Relaxed structures: ZrHfO4

Films of ZrHfO4 with (001) faces were cut to different thicknesses. Each has the bulk's composition, and bare surfaces. Indices refer to the conventional cell of the ordered crystal (P2/c). On the tetragonal axes of the simpler crystal in which Hf and Zr aren't told apart, (001) is of the type {001}. The in-plane lattice was held at the bulk's, and all atoms relaxed.

The (001) surface of ZrHfO4 (P2/c), 5.3 Å film, relaxed in PBEsol (VASP):
12
Lattice="5.6388 0 0 0 5.6392 0 0 0 16.6757" pbc="T T F"
O 4.921 0.717 6.51
O 2.125 3.513 6.51
Zr 0.706 4.937 7.047
Hf 3.521 2.112 7.082
O 2.118 0.709 7.565
O 4.929 3.52 7.564
O 3.527 2.119 9.112
O 0.7 4.93 9.11
Zr 2.111 0.702 9.629
Hf 4.935 3.527 9.594
O 0.692 2.126 10.165
O 3.535 4.923 10.165

The (001) surface of ZrHfO4 (P2/c), 7.9 Å film, relaxed in PBEsol (VASP):
18
Lattice="5.6388 0 0 0 5.6392 0 0 0 19.3194" pbc="T T F"
O 4.921 0.717 6.525
O 2.124 3.513 6.525
Zr 0.701 4.933 7.046
Hf 3.524 2.116 7.083
O 2.117 0.708 7.543
O 4.928 3.521 7.559
O 3.529 2.121 9.132
O 0.697 4.927 9.134
Zr 2.113 0.698 9.66
Hf 4.933 3.529 9.66
O 0.697 2.121 10.187
O 3.53 4.927 10.185
O 2.109 0.708 11.776
O 4.937 3.521 11.761
Hf 0.702 2.116 12.236
Zr 3.525 4.933 12.273
O 4.944 0.717 12.795
O 2.102 3.513 12.795

The (001) surface of ZrHfO4 (P2/c), 10.6 Å film, relaxed in PBEsol (VASP):
24
Lattice="5.6388 0 0 0 5.6392 0 0 0 21.9631" pbc="T T F"
O 4.92 0.715 6.523
O 2.126 3.513 6.523
Zr 0.702 4.932 7.046
Hf 3.525 2.115 7.083
O 2.114 0.71 7.542
O 4.931 3.517 7.557
O 3.529 2.12 9.134
O 0.696 4.927 9.136
Zr 2.107 0.703 9.654
Hf 4.936 3.525 9.653
O 0.696 2.121 10.182
O 3.529 4.927 10.164
O 2.107 0.712 11.799
O 4.939 3.518 11.781
Hf 0.699 2.114 12.31
Zr 3.528 4.936 12.31
O 4.939 0.712 12.827
O 2.106 3.519 12.829
O 0.704 2.122 14.406
O 3.521 4.929 14.421
Zr 4.934 0.708 14.917
Hf 2.111 3.524 14.88
O 3.509 2.126 15.44
O 0.715 4.924 15.44
